Relaxed structures: Ti2Rh4Ni2B

In Ti2Rh4Ni2B, every Rh atom was replaced by Cu, Ag or Au. Each began in the structure of Ti2Rh4Ni2B, and the atoms and the lattice relaxed within its symmetry.

Ti2Cu4Ni2B (I4/mmm), unstable to distortion according to a learned potential, relaxed in r2SCAN:
{"group": "I4/mmm", "cell": {"a": 5.224, "c": 7.837}, "sites": [["B", "2a", 0, 0, 0], ["Cu", "8h", 0.2306, 0.2306, 0.5], ["Ni", "4e", 0, 0, 0.2485], ["Ti", "4d", 0, 0.5, 0.25]]}

Ti2Cu4Ni2B (I4/mmm), unstable to distortion according to a learned potential, relaxed in r2SCAN+rVV10:
{"group": "I4/mmm", "cell": {"a": 5.211, "c": 7.799}, "sites": [["B", "2a", 0, 0, 0], ["Cu", "8h", 0.2306, 0.2306, 0.5], ["Ni", "4e", 0, 0, 0.2493], ["Ti", "4d", 0, 0.5, 0.25]]}

Ti2Cu4Ni2B (I4/mmm), unstable to distortion according to a learned potential, relaxed in HISS:
{"group": "I4/mmm", "cell": {"a": 5.168, "c": 8.071}, "sites": [["B", "2a", 0, 0, 0], ["Cu", "8h", 0.2302, 0.2302, 0.5], ["Ni", "4e", 0, 0, 0.2383], ["Ti", "4d", 0, 0.5, 0.25]]}

Ti2Ag4Ni2B (I4/mmm), spin-polarized, unstable to distortion according to a learned potential, relaxed in PBEsol:
{"group": "I4/mmm", "cell": {"a": 5.81, "c": 7.677}, "sites": [["Ag", "8h", 0.2356, 0.2356, 0.5], ["B", "2a", 0, 0, 0], ["Ni", "4e", 0, 0, 0.2487], ["Ti", "4d", 0, 0.5, 0.25]]}

Ti2Ag4Ni2B (I4/mmm), spin-polarized, unstable to distortion according to a learned potential, relaxed in r2SCAN+rVV10:
{"group": "I4/mmm", "cell": {"a": 5.838, "c": 7.731}, "sites": [["Ag", "8h", 0.2343, 0.2343, 0.5], ["B", "2a", 0, 0, 0], ["Ni", "4e", 0, 0, 0.2459], ["Ti", "4d", 0, 0.5, 0.25]]}

Ti2Ag4Ni2B (I4/mmm), spin-polarized, unstable to distortion according to a learned potential, relaxed in HSE06:
{"group": "I4/mmm", "cell": {"a": 5.929, "c": 7.814}, "sites": [["Ag", "8h", 0.2352, 0.2352, 0.5], ["B", "2a", 0, 0, 0], ["Ni", "4e", 0, 0, 0.2416], ["Ti", "4d", 0, 0.5, 0.25]]}

Ti2Ag4Ni2B (I4/mmm), spin-polarized, unstable to distortion according to a learned potential, relaxed in HISS:
{"group": "I4/mmm", "cell": {"a": 5.962, "c": 7.824}, "sites": [["Ag", "8h", 0.2348, 0.2348, 0.5], ["B", "2a", 0, 0, 0], ["Ni", "4e", 0, 0, 0.2393], ["Ti", "4d", 0, 0.5, 0.25]]}

Ti2Au4Ni2B (I4/mmm), spin-polarized, unstable to distortion according to a learned potential, relaxed in PBEsol:
{"group": "I4/mmm", "cell": {"a": 5.965, "c": 7.292}, "sites": [["Au", "8h", 0.2407, 0.2407, 0.5], ["B", "2a", 0, 0, 0], ["Ni", "4e", 0, 0, 0.2635], ["Ti", "4d", 0, 0.5, 0.25]]}

Ti2Au4Ni2B (I4/mmm), spin-polarized, unstable to distortion according to a learned potential, relaxed in r2SCAN+rVV10:
{"group": "I4/mmm", "cell": {"a": 5.989, "c": 7.348}, "sites": [["Au", "8h", 0.241, 0.241, 0.5], ["B", "2a", 0, 0, 0], ["Ni", "4e", 0, 0, 0.2616], ["Ti", "4d", 0, 0.5, 0.25]]}

Ti2Au4Ni2B (I4/mmm), spin-polarized, unstable to distortion according to a learned potential, relaxed in HSE06:
{"group": "I4/mmm", "cell": {"a": 5.99, "c": 7.488}, "sites": [["Au", "8h", 0.2417, 0.2417, 0.5], ["B", "2a", 0, 0, 0], ["Ni", "4e", 0, 0, 0.2571], ["Ti", "4d", 0, 0.5, 0.25]]}

Ti2Au4Ni2B (I4/mmm), spin-polarized, unstable to distortion according to a learned potential, relaxed in HISS:
{"group": "I4/mmm", "cell": {"a": 5.97, "c": 7.635}, "sites": [["Au", "8h", 0.2398, 0.2398, 0.5], ["B", "2a", 0, 0, 0], ["Ni", "4e", 0, 0, 0.2496], ["Ti", "4d", 0, 0.5, 0.25]]}

Ti2Ag4Ni2B (I4/mmm), held on the lattice of Ti2Rh4Ni2B, spin-polarized, relaxed in r2SCAN:
{"group": "I4/mmm", "cell": {"a": 5.547, "c": 7.374}, "sites": [["Ag", "8h", 0.2351, 0.2351, 0.5], ["B", "2a", 0, 0, 0], ["Ni", "4e", 0, 0, 0.2517], ["Ti", "4d", 0, 0.5, 0.25]]}

Ti2Ag4Ni2B (I4/mmm), held on the lattice of Ti2Rh4Ni2B, spin-polarized, relaxed in PBEsol:
{"group": "I4/mmm", "cell": {"a": 5.515, "c": 7.361}, "sites": [["Ag", "8h", 0.2355, 0.2355, 0.5], ["B", "2a", 0, 0, 0], ["Ni", "4e", 0, 0, 0.2533], ["Ti", "4d", 0, 0.5, 0.25]]}

Ti2Ag4Ni2B (I4/mmm), held on the lattice of Ti2Rh4Ni2B, spin-polarized, relaxed in r2SCAN+rVV10:
{"group": "I4/mmm", "cell": {"a": 5.534, "c": 7.35}, "sites": [["Ag", "8h", 0.2352, 0.2352, 0.5], ["B", "2a", 0, 0, 0], ["Ni", "4e", 0, 0, 0.2523], ["Ti", "4d", 0, 0.5, 0.25]]}

Ti2Ag4Ni2B (I4/mmm), held on the lattice of Ti2Rh4Ni2B, spin-polarized, relaxed in HSE06:
{"group": "I4/mmm", "cell": {"a": 5.522, "c": 7.355}, "sites": [["Ag", "8h", 0.2356, 0.2356, 0.5], ["B", "2a", 0, 0, 0], ["Ni", "4e", 0, 0, 0.2509], ["Ti", "4d", 0, 0.5, 0.25]]}

Ti2Ag4Ni2B (I4/mmm), held on the lattice of Ti2Rh4Ni2B, spin-polarized, relaxed in HISS:
{"group": "I4/mmm", "cell": {"a": 5.506, "c": 7.313}, "sites": [["Ag", "8h", 0.2357, 0.2357, 0.5], ["B", "2a", 0, 0, 0], ["Ni", "4e", 0, 0, 0.2502], ["Ti", "4d", 0, 0.5, 0.25]]}
